Crystal record: TiMo2Ga9 (Fmmm)

TiMo2Ga9 was derived from NbAl3 (I4/mmm) by replacing 66.7% of the Nb by Mo in an ordered pattern, then replacing Nb by Ti, then replacing Al by Ga.

How was it computed?
The DFT code relaxed the cell in r2SCAN, with the DFT code's soft PAW datasets, plane waves to 500 eV, Gaussian smearing of 0.1 eV. A copy was also relaxed with the hybrid HSE06, the machine-learned potential PET-OMat-S and the hybrid HSEsol.

Computing times, on virtual CPUs of a shared AMD EPYC server
Method | k-points | One run
r2SCAN | 7×7×7 | 1.9 min on 1 CPU
r2SCAN+rVV10 | 7×7×7 | 66 s on 1 CPU
HSE06 | 7×7×7 | 74 s on 12 CPUs
HSEsol | 7×7×7 | 86 s on 12 CPUs
PET-OMat-S | n/a | under 1 s on 1 CPU
One run is the wall time to compute the 12-atom cell from scratch, at fixed geometry with those k-points, plus any analysis of its bands, orbitals and charges, which differs between methods.

HSE06 tends to make a metal's bands too wide and its moments too large, so a GGA is often nearer to measurement. HSEsol tends to make a metal's bands too wide and its moments too large, so a GGA is often nearer to measurement. HSEsol is HSE06's screened hybrid on PBEsol in place of PBE. The density of states is a broadened average over interpolated bands, and can be 20% or more from the value at the Fermi level itself.

Where are the atoms?
Orthorhombic, Fmmm (No. 69), with a = 5.300 Å, b = 8.534 Å, c = 15.934 Å
Ga 8i (0, 0, 0.3354), 4a (0, 0, 0), 16j (1/4, 1/4, 0.0825), 8f (1/4, 1/4, 1/4)
Mo 8i (0, 0, 0.1699)
Ti 4b (0, 0, 1/2)

What does the calculation predict?
Method | Formation energy (eV/atom) | Volume per atom (Å³) | Density of states within 0.4 eV of E_F (states/eV per atom) | Highest phonon at Γ (cm⁻¹)
r2SCAN | −0.208 | 15.01 | 0.37 | 287
HSE06 | −0.229 | 15.05 | 0.29 | 290
PET-OMat-S | −0.167 | 15.52 | n/a | 255
HSEsol | n/a | 14.64 | 0.28 | n/a

It has no band gap in r2SCAN, and the states at the Fermi level are mainly Mo d and Ga p. It has none in HSE06 or HSEsol either.

What is known of its stability?
At 0 K, r2SCAN finds no imaginary vibration at the zone centre, though PBEsol in a DFT program finds it unstable against strain.